Relaxed structures: Ti3C2

In Ti3C2 at 8 GPa, every Ti atom was replaced by Mo or Hf. Each began in the structure of Ti3C2, and the atoms and the lattice relaxed at 8 GPa within its symmetry.

Mo3C2 (P63/mmc), at 8 GPa, relaxed in PBEsol (GPAW):
{"group": "P6_3/mmc", "cell": {"a": 3.029, "c": 14.543}, "sites": [["C", "4f", "1/3", "2/3", 0.0893], ["Mo", "2a", 0, 0, 0], ["Mo", "4f", "1/3", "2/3", 0.6629]]}

Hf3C2 (P63/mmc), at 8 GPa, relaxed in PBEsol (GPAW):
{"group": "P6_3/mmc", "cell": {"a": 3.212, "c": 15.955}, "sites": [["C", "4f", "1/3", "2/3", 0.0855], ["Hf", "2a", 0, 0, 0], ["Hf", "4f", "1/3", "2/3", 0.6582]]}
